Hexagonal FePtNi from first principles

This crystal was built from CoPtNi (P-6m2) by replacing Co by Fe.

Structure relaxed by PBEsol in the program VASP. Also run on that structure: v2-sregTM (VASP). Relaxed separately: the machine-learned potential MACE-MPA-0.

Computing times, on virtual CPUs of a shared AMD EPYC server
Method | k-points | One run
PBEsol (VASP) | 12×12×16 | not given
v2-sregTM (VASP) | 12×12×16 | not given
r2SCAN (Quantum ESPRESSO) | 12×12×16 | 13 min on 12 CPUs
RPA@PBEsol (VASP) | n/a | not given
MACE-MPA-0 | n/a | under 1 s on 1 CPU
PBEsol+DMFT (w2dynamics) | 18×12×12 | not given
One run is the wall time to compute the 3-atom cell from scratch, at fixed geometry with those k-points, plus any analysis of its bands, orbitals and charges, which differs between methods. The RPA's time for a cell covers about twenty starts of its program, on the primitive cell and several k-meshes, which count as one run. DMFT's k-points and times are for primitive cells, which can have fewer atoms, and one run covers its bands and all the iterations of its loop.

The anisotropy is the energy with the spins across an axis, as a mean over such directions, less that with them along it. Here that axis is the crystal's main axis of symmetry. It is the spin-orbit part alone, with no dipolar or shape energy, for a perfectly ordered crystal at 0 K, from the magnetic force theorem on a finer k-mesh than the one listed (in the first method, 18×18×25). In tests on 17 metals, PBEsol gave the measured sign for 16, but came within a factor of two for only 10. v2-sregTM is a simplified and regularised form of Tao and Mo's meta-GGA. Bulk FePtNi (FePtNi) was computed with parallel spins. At its relaxed geometry under PBEsol, the lower of two antiparallel starts ends about 65 meV per magnetic atom higher, and no other order was tried.

The crystal is hexagonal (P-6m2). Its primitive cell in fractional coordinates:
a, b, c = 4.074, 4.074, 2.602 Å; α, β, γ = 90°, 90°, 120°
Fe 0 0 0
Ni 0.3333 0.6667 0
Pt 0.6667 0.3333 0.5

Property | PBEsol | MACE-MPA-0 | v2-sregTM
Formation energy (eV/atom) | −0.099 | −0.113 | n/a
Spin moment per atom (μB) | 1.28 | n/a | 1.29
Volume per atom (Å³) | 12.47 | 13.10 | n/a
Magnetocrystalline anisotropy (positive for an easy axis), in meV/atom | −1.587 | n/a | n/a

It has no band gap in PBEsol, and the states at the Fermi level are mainly Ni d, Fe d and Pt d. PBEsol in the program GPAW has no result, as it didn't converge within the allowed steps. Dynamical mean-field theory (PBEsol+DMFT in w2dynamics; U = 6.6 eV and J = 0.82 eV on Fe d; U = 8.5 eV and J = 0.93 eV on Ni d) describes the paramagnet at 600 K. Such results depend on U and J. The paramagnet is a bad metal, in which d electrons of Fe scatter too strongly to form quasiparticles, so it has no mass enhancement. It has unscreened d moments of up to 2.6 μB.

At 0 K, MACE-MPA-0 finds it unstable, with imaginary vibration at the zone centre (down to 35i cm⁻¹). The RPA's numerical error is about 5 meV per atom in a crystal with a clear gap and 15 in one without (40 in a magnetic metal), or at times three times that, so it doesn't resolve smaller differences. Its formation energies count from magnetic elements whose own energies can be 0.1 to 0.2 eV per atom off. In RPA@PBEsol (VASP), at the PBEsol geometry and so with some strain energy, this crystal's formation energy from the elements is −0.179 eV/atom.